Relaxed structures: Ba2CaZn3O3S3

Biaxial strain was applied to Ba2CaZn3O3S3 in the (0001) plane. Positive strain is tensile. Indices refer to the conventional cell of the ordered crystal (R3). The atoms and the rest of the lattice relaxed, so that the only stress is the imposed one.

Ba2CaZn3O3S3 (R3), relaxed in r2SCAN (our DFT code):
{"group": "R3", "cell": {"a": 6.813, "c": 17.768}, "sites": [["Ba", "3a", 0, 0, 0.3255], ["Ba", "3a", 0, 0, 0.6631], ["Ca", "3a", 0, 0, 0.0044], ["O", "9b", 0.0389, 0.3685, 0.6178], ["S", "9b", 0.0047, 0.6581, 0.7973], ["Zn", "9b", 0.0222, 0.3519, 0.5114]]}

Ba2CaZn3O3S3 (R3), relaxed in MS1 (VASP):
{"group": "R3", "cell": {"a": 6.842, "c": 17.902}, "sites": [["Ba", "3a", 0, 0, 0.3238], ["Ba", "3a", 0, 0, 0.6612], ["Ca", "3a", 0, 0, 0.0068], ["O", "9b", 0.0369, 0.3668, 0.6181], ["S", "9b", 0.0049, 0.6582, 0.7968], ["Zn", "9b", 0.031, 0.3605, 0.512]]}

Ba2CaZn3O3S3 (R3), -1.5% biaxial strain in the (0001) plane, relaxed in r2SCAN (our DFT code):
{"group": "R3", "cell": {"a": 6.712, "c": 18.012}, "sites": [["Ba", "3a", 0, 0, 0.3263], ["Ba", "3a", 0, 0, 0.6651], ["Ca", "3a", 0, 0, 0.0048], ["O", "9b", 0.0395, 0.3682, 0.6168], ["S", "9b", 0.0052, 0.6579, 0.7969], ["Zn", "9b", 0.0212, 0.3502, 0.5118]]}

Ba2CaZn3O3S3 (R3), -1.5% biaxial strain in the (0001) plane, relaxed in PBEsol (our DFT code):
{"group": "R3", "cell": {"a": 6.65, "c": 17.882}, "sites": [["Ba", "3a", 0, 0, 0.3271], ["Ba", "3a", 0, 0, 0.6666], ["Ca", "3a", 0, 0, 0.0044], ["O", "9b", 0.0381, 0.3664, 0.6172], ["S", "9b", 0.0053, 0.6581, 0.7962], ["Zn", "9b", 0.0193, 0.348, 0.5115]]}

Ba2CaZn3O3S3 (R3), -1.5% biaxial strain in the (0001) plane, relaxed in MS1 (VASP):
{"group": "R3", "cell": {"a": 6.738, "c": 18.147}, "sites": [["Ba", "3a", 0, 0, 0.3359], ["Ba", "3a", 0, 0, 0.6755], ["Ca", "3a", 0, 0, 0.9938], ["O", "9b", 0.005, 0.3016, 0.0496], ["S", "9b", 0.0145, 0.675, 0.5368], ["Zn", "9b", 0.0067, 0.3143, 0.1542]]}

Ba2CaZn3O3S3 (R3), -3% biaxial strain in the (0001) plane, relaxed in r2SCAN (our DFT code):
{"group": "R3", "cell": {"a": 6.609, "c": 18.264}, "sites": [["Ba", "3a", 0, 0, 0.3331], ["Ba", "3a", 0, 0, 0.6729], ["Ca", "3a", 0, 0, 0.9948], ["O", "9b", 0.0057, 0.2988, 0.0508], ["S", "9b", 0.0145, 0.6755, 0.5369], ["Zn", "9b", 0.005, 0.3178, 0.1544]]}

Ba2CaZn3O3S3 (R3), -3% biaxial strain in the (0001) plane, relaxed in PBEsol (our DFT code):
{"group": "R3", "cell": {"a": 6.549, "c": 18.141}, "sites": [["Ba", "3a", 0, 0, 0.3317], ["Ba", "3a", 0, 0, 0.6721], ["Ca", "3a", 0, 0, 0.9952], ["O", "9b", 0.0062, 0.3006, 0.0505], ["S", "9b", 0.0146, 0.6754, 0.5376], ["Zn", "9b", 0.0053, 0.3195, 0.1547]]}

Ba2CaZn3O3S3 (R3), -3% biaxial strain in the (0001) plane, relaxed in MS1 (VASP):
{"group": "R3", "cell": {"a": 6.636, "c": 18.379}, "sites": [["Ba", "3a", 0, 0, 0.3265], ["Ba", "3a", 0, 0, 0.6662], ["Ca", "3a", 0, 0, 0.0054], ["O", "9b", 0.0359, 0.3637, 0.616], ["S", "9b", 0.0063, 0.6595, 0.7962], ["Zn", "9b", 0.0176, 0.3446, 0.5126]]}

Ba2CaZn3O3S3 (R3), -4.5% biaxial strain in the (0001) plane, relaxed in r2SCAN (our DFT code):
{"group": "R3", "cell": {"a": 6.507, "c": 18.519}, "sites": [["Ba", "3a", 0, 0, 0.3314], ["Ba", "3a", 0, 0, 0.6721], ["Ca", "3a", 0, 0, 0.9946], ["O", "9b", 0.0067, 0.2993, 0.0518], ["S", "9b", 0.015, 0.6755, 0.5374], ["Zn", "9b", 0.0056, 0.3189, 0.1539]]}

Ba2CaZn3O3S3 (R3), -4.5% biaxial strain in the (0001) plane, relaxed in PBEsol (our DFT code):
{"group": "R3", "cell": {"a": 6.447, "c": 18.4}, "sites": [["Ba", "3a", 0, 0, 0.3285], ["Ba", "3a", 0, 0, 0.6699], ["Ca", "3a", 0, 0, 0.0052], ["O", "9b", 0.0396, 0.3657, 0.6152], ["S", "9b", 0.0063, 0.6578, 0.7953], ["Zn", "9b", 0.0192, 0.3466, 0.5125]]}

Ba2CaZn3O3S3 (R3), -4.5% biaxial strain in the (0001) plane, relaxed in MS1 (VASP):
{"group": "R3", "cell": {"a": 6.533, "c": 18.627}, "sites": [["Ba", "3a", 0, 0, 0.333], ["Ba", "3a", 0, 0, 0.6732], ["Ca", "3a", 0, 0, 0.9932], ["O", "9b", 0.006, 0.3018, 0.0515], ["S", "9b", 0.0145, 0.6752, 0.5377], ["Zn", "9b", 0.0053, 0.3181, 0.1534]]}

Ba2CaZn3O3S3 (R3), -4.5% biaxial strain in the (0001) plane, other dimensions held, relaxed in r2SCAN (our DFT code):
{"group": "R3", "cell": {"a": 6.507, "c": 17.764}, "sites": [["Ba", "3a", 0, 0, 0.3332], ["Ba", "3a", 0, 0, 0.6746], ["Ca", "3a", 0, 0, 0.9903], ["O", "9b", 0.0068, 0.2955, 0.0501], ["S", "9b", 0.0163, 0.6776, 0.5376], ["Zn", "9b", 0.0056, 0.3162, 0.1553]]}

Ba2CaZn3O3S3 (R3), -4.5% biaxial strain in the (0001) plane, other dimensions held, relaxed in PBEsol (our DFT code):
{"group": "R3", "cell": {"a": 6.447, "c": 17.623}, "sites": [["Ba", "3a", 0, 0, 0.326], ["Ba", "3a", 0, 0, 0.6681], ["Ca", "3a", 0, 0, 0.0097], ["O", "9b", 0.0438, 0.3697, 0.617], ["S", "9b", 0.0054, 0.6556, 0.7949], ["Zn", "9b", 0.0217, 0.3492, 0.5111]]}

Ba2CaZn3O3S3 (R3), -4.5% biaxial strain in the (0001) plane, other dimensions held, relaxed in MS1 (VASP):
{"group": "R3", "cell": {"a": 6.533, "c": 17.936}, "sites": [["Ba", "3a", 0, 0, 0.3344], ["Ba", "3a", 0, 0, 0.6747], ["Ca", "3a", 0, 0, 0.99], ["O", "9b", 0.0059, 0.299, 0.05], ["S", "9b", 0.015, 0.6766, 0.538], ["Zn", "9b", 0.0045, 0.317, 0.1546]]}
